Computed properties of La7RuPdTe2 (Cm)

The starting structure is that of Lu7Pd2Te2 (Imm2), with half of the Pd replaced by Ru and Lu replaced by La in one ordered arrangement.

The DFT code relaxed the cell in LDA, with the DFT code's soft PAW datasets, plane waves to 420 eV, Gaussian smearing of 0.1 eV. A copy was also relaxed with the machine-learned potential PET-MAD-S 1.6.

Computing times, on virtual CPUs of a shared Intel Xeon (Granite Rapids) server
Method | k-points | One run
LDA | 8×8×8 | 2.5 min on 12 CPUs
r2SCAN | 8×8×8 | 92 s on 16 CPUs
PET-MAD-S 1.6 | n/a | under 1 s on 1 CPU
One run is the wall time to compute the 11-atom cell from scratch, at fixed geometry with those k-points, plus any analysis of its bands, orbitals and charges, which differs between methods.

The density of states is a broadened average over interpolated bands, and can be 20% or more from the value at the Fermi level itself. The k-mesh alone can make changes of about 3% in the density of states, so its trend here is hardly resolved.

Property | Method and value
Formation energy (eV/atom) | LDA gives −0.745, PET-MAD-S 1.6 gives −0.885
Bulk modulus (GPa) | PET-MAD-S 1.6 gives 43
Density of states within 0.4 eV of E_F (states/eV per atom) | LDA gives 1.03

At 0 K, PET-MAD-S 1.6 finds no imaginary vibration in a supercell of 44 atoms.

{"space_group": "Cm (No. 8)", "abc_angstrom": [18.791, 4.004, 9.791], "angles": [90, 120.34, 90], "sites": [["Ru", "2a", 0.7619, 0, 0.7278], ["Pd", "2a", 0.2348, 0, 0.1521], ["Te", "2a", 0.9958, 0, 0.6666], ["Te", "2a", 0.5035, 0, 0.2698], ["La", "2a", 0.684, 0, 0.302], ["La", "2a", 0.3219, 0, 0.9385], ["La", "2a", 0.9985, 0, 0.0004], ["La", "2a", 0.1347, 0, 0.5545], ["La", "2a", 0.8734, 0, 0.2935], ["La", "2a", 0.3474, 0, 0.6139], ["La", "2a", 0.6443, 0, 0.8943]]}